Relaxed structures: GaAs

One point defect at a time was put into GaAs: Ga vacancy; As vacancy; H interstitial. The perfect cell has 36 atoms. Its lattice was held, and the atoms relaxed.

A neutral Ga vacancy in GaAs (P63mc), 36-atom cell, relaxed in PBEsol (GPAW):
{"group": "R3m", "cell": {"a": 12.032, "c": 19.829}, "sites": [["As", "3a", 0, 0, 0.0133], ["As", "3a", 0, 0, 0.3299], ["As", "3a", 0, 0, 0.681], ["As", "9b", 0.1988, 0.0994, 0.1842], ["As", "9b", 0.2218, 0.1109, 0.5134], ["As", "9b", 0.222, 0.444, 0.5134], ["As", "18c", 0.0001, 0.335, 0.6805], ["Ga", "3a", 0, 0, 0.5567], ["Ga", "3a", 0, 0, 0.8886], ["Ga", "9b", 0.2113, 0.1057, 0.3875], ["Ga", "9b", 0.2215, 0.1108, 0.0597], ["Ga", "9b", 0.2215, 0.4431, 0.3885], ["Ga", "18c", 0.0068, 0.338, 0.8882]]}

A neutral H interstitial in GaAs (P63mc), 36-atom cell, relaxed in PBEsol (GPAW):
37
Lattice="6.0158 -3.4732 6.6096 0 -6.9464 -6.6096 6.0158 3.4732 -6.6096" pbc="T T T"
As 4.034 -4.638 -10.724
As 8.063 -4.641 -10.735
As 6.037 -1.17 -10.733
As 4.011 -2.349 -7.465
As 6.045 1.174 -7.465
As 2.037 -5.807 -7.426
As 6.052 -5.805 -7.411
As 10.06 -5.804 -7.422
As 8.024 -2.317 -7.417
Ga 5.985 -1.14 -6.701
Ga 4.04 -4.649 -6.598
Ga 8.06 -4.635 -6.616
As 5.669 -0.958 -4.268
As 8.046 -4.712 -4.151
As 10.109 -1.139 -4.151
As 6.056 -8.127 -4.133
As 4.04 -4.662 -4.125
As 2.023 -1.175 -4.114
H 7.001 -1.727 -3.8
Ga 2.025 -5.8 -3.288
Ga 6.034 -5.823 -3.277
Ga 10.052 -5.815 -3.313
Ga 3.955 -2.378 -3.254
Ga 6.042 1.237 -3.254
Ga 8.435 -2.554 -3.134
As 6.046 -5.811 -0.812
As 4.043 -2.338 -0.801
As 8.094 -2.358 -0.741
Ga 6.049 -8.123 0.017
Ga 4.034 -4.663 -0.006
Ga 8.058 -4.678 0.041
Ga 2.036 -1.174 0.012
Ga 6.053 -1.179 -0.001
Ga 10.085 -1.166 0.041
Ga 6.051 -5.798 3.297
Ga 4.049 -2.314 3.333
Ga 8.055 -2.335 3.325
